Relaxed structures: CaMgSi2P4

In CaMgSi2P4, every Si atom was replaced by Ge, Sn or Pb. Each began in the structure of CaMgSi2P4, and the atoms and the lattice relaxed within its symmetry.

CaMgSi2P4 (I-4), relaxed in HSE06 (VASP):
{"group": "I-4", "cell": {"a": 6.24, "c": 8.691}, "sites": [["Ca", "2a", 0, 0, 0], ["Mg", "2d", 0, 0.5, 0.75], ["P", "8g", 0.1863, 0.7638, 0.3645], ["Si", "2b", 0, 0, 0.5], ["Si", "2c", 0, 0.5, 0.25]]}

CaMgGe2P4 (I-4), unstable to distortion according to a learned potential, relaxed in HSE06 (VASP):
{"group": "I-4", "cell": {"a": 6.242, "c": 9.416}, "sites": [["Ca", "2a", 0, 0, 0], ["Ge", "2b", 0, 0, 0.5], ["Ge", "2c", 0, 0.5, 0.25], ["Mg", "2d", 0, 0.5, 0.75], ["P", "8g", 0.1981, 0.7643, 0.3663]]}

CaMgSn2P4 (I-4), relaxed in PBEsol (VASP):
{"group": "I-4", "cell": {"a": 6.215, "c": 11.0}, "sites": [["Ca", "2a", 0, 0, 0], ["Mg", "2d", 0, 0.5, 0.75], ["P", "8g", 0.2274, 0.7645, 0.3678], ["Sn", "2b", 0, 0, 0.5], ["Sn", "2c", 0, 0.5, 0.25]]}

CaMgSn2P4 (I-4), relaxed in r2SCAN (VASP):
{"group": "I-4", "cell": {"a": 6.21, "c": 11.157}, "sites": [["Ca", "2a", 0, 0, 0], ["Mg", "2d", 0, 0.5, 0.75], ["P", "8g", 0.2263, 0.7655, 0.3674], ["Sn", "2b", 0, 0, 0.5], ["Sn", "2c", 0, 0.5, 0.25]]}

CaMgPb2P4 (I-4), relaxed in HSE06 (VASP):
{"group": "I-4", "cell": {"a": 6.214, "c": 11.775}, "sites": [["Ca", "2a", 0, 0, 0], ["Mg", "2d", 0, 0.5, 0.75], ["P", "8g", 0.2337, 0.2379, 0.6324], ["Pb", "2b", 0, 0, 0.5], ["Pb", "2c", 0, 0.5, 0.25]]}

CaMgPb2P4 (I-4), relaxed in PBEsol (VASP):
{"group": "I-4", "cell": {"a": 6.211, "c": 11.716}, "sites": [["Ca", "2a", 0, 0, 0], ["Mg", "2d", 0, 0.5, 0.75], ["P", "8g", 0.2346, 0.2409, 0.632], ["Pb", "2b", 0, 0, 0.5], ["Pb", "2c", 0, 0.5, 0.25]]}

CaMgPb2P4 (I-4), relaxed in r2SCAN (VASP):
{"group": "I-4", "cell": {"a": 6.228, "c": 11.817}, "sites": [["Ca", "2a", 0, 0, 0], ["Mg", "2d", 0, 0.5, 0.75], ["P", "8g", 0.2334, 0.2403, 0.6324], ["Pb", "2b", 0, 0, 0.5], ["Pb", "2c", 0, 0.5, 0.25]]}

CaMgGe2P4 (I-4), held on the lattice of CaMgSi2P4, relaxed in HSE06 (VASP):
{"group": "I-4", "cell": {"a": 6.24, "c": 8.691}, "sites": [["Ca", "2a", 0, 0, 0], ["Ge", "2b", 0, 0, 0.5], ["Ge", "2c", 0, 0.5, 0.25], ["Mg", "2d", 0, 0.5, 0.75], ["P", "8g", 0.1996, 0.7659, 0.3633]]}

CaMgGe2P4 (I-4), held on the lattice of CaMgSi2P4, relaxed in PBEsol (VASP):
{"group": "I-4", "cell": {"a": 6.313, "c": 8.243}, "sites": [["Ca", "2a", 0, 0, 0], ["Ge", "2b", 0, 0, 0.5], ["Ge", "2c", 0, 0.5, 0.25], ["Mg", "2d", 0, 0.5, 0.75], ["P", "8g", 0.201, 0.7664, 0.361]]}

CaMgGe2P4 (I-4), held on the lattice of CaMgSi2P4, relaxed in r2SCAN (VASP):
{"group": "I-4", "cell": {"a": 6.256, "c": 8.658}, "sites": [["Ca", "2a", 0, 0, 0], ["Ge", "2b", 0, 0, 0.5], ["Ge", "2c", 0, 0.5, 0.25], ["Mg", "2d", 0, 0.5, 0.75], ["P", "8g", 0.1997, 0.7666, 0.3626]]}
